Relaxed structures: Al6PAs5

One point defect at a time was put into Al6PAs5: Al vacancy (site 6 of 6); As vacancy (site 4 of 5). The perfect cell has 48 atoms. Its lattice was held, and the atoms relaxed.

A neutral Al vacancy (site 6 of 6) in Al6PAs5 (P3m1), 48-atom cell, spin-polarized, relaxed in PBEsol (VASP):
{"group": "P3m1", "cell": {"a": 7.985, "c": 19.55}, "sites": [["Al", "1a", 0, 0, 0.3324], ["Al", "1b", "1/3", "2/3", 0.162], ["Al", "1b", "1/3", "2/3", 0.6697], ["Al", "1c", "2/3", "1/3", 0.502], ["Al", "1c", "2/3", "1/3", 0.995], ["Al", "3d", 0.0001, 0.5001, 0.3322], ["Al", "3d", 0.1649, 0.3298, 0.993], ["Al", "3d", 0.1666, 0.3332, 0.5013], ["Al", "3d", 0.3314, 0.1657, 0.6723], ["Al", "3d", 0.3333, 0.1666, 0.1634], ["Al", "3d", 0.5007, 0.0013, 0.8372], ["As", "1a", 0, 0, 0.4583], ["As", "1b", "1/3", "2/3", 0.2888], ["As", "1b", "1/3", "2/3", 0.7952], ["As", "1c", "2/3", "1/3", 0.1212], ["As", "1c", "2/3", "1/3", 0.6286], ["As", "3d", 0.1659, 0.3317, 0.1202], ["As", "3d", 0.1663, 0.3327, 0.6271], ["As", "3d", 0.3168, 0.1584, 0.798], ["As", "3d", 0.3331, 0.1665, 0.2896], ["As", "3d", 0.5, 0.0001, 0.4584], ["P", "1a", 0, 0, 0.9553], ["P", "3d", 0.0002, 0.5001, 0.9586]]}

A neutral As vacancy (site 4 of 5) in Al6PAs5 (P3m1), 48-atom cell, spin-polarized, relaxed in PBEsol (VASP):
{"group": "P3m1", "cell": {"a": 7.985, "c": 19.55}, "sites": [["Al", "1a", 0, 0, 0.5283], ["Al", "1a", 0, 0, 0.9954], ["Al", "1b", "1/3", "2/3", 0.3338], ["Al", "1b", "1/3", "2/3", 0.83], ["Al", "1c", "2/3", "1/3", 0.168], ["Al", "1c", "2/3", "1/3", 0.6678], ["Al", "3d", 0.0006, 0.5003, 0.9948], ["Al", "3d", 0.1587, 0.3174, 0.6613], ["Al", "3d", 0.1665, 0.3331, 0.1649], ["Al", "3d", 0.3273, 0.1636, 0.3372], ["Al", "3d", 0.3324, 0.1662, 0.8354], ["Al", "3d", 0.5017, 0.0034, 0.4998], ["As", "1a", 0, 0, 0.1215], ["As", "1b", "1/3", "2/3", 0.4591], ["As", "1c", "2/3", "1/3", 0.2968], ["As", "1c", "2/3", "1/3", 0.7936], ["As", "3d", 0.1638, 0.3276, 0.7887], ["As", "3d", 0.1665, 0.3329, 0.2911], ["As", "3d", 0.3184, 0.1592, 0.4644], ["As", "3d", 0.5003, 0.0006, 0.625], ["As", "3d", 0.5005, 0.0011, 0.1219], ["P", "1b", "1/3", "2/3", 0.9542], ["P", "3d", 0.3327, 0.1664, 0.9572]]}
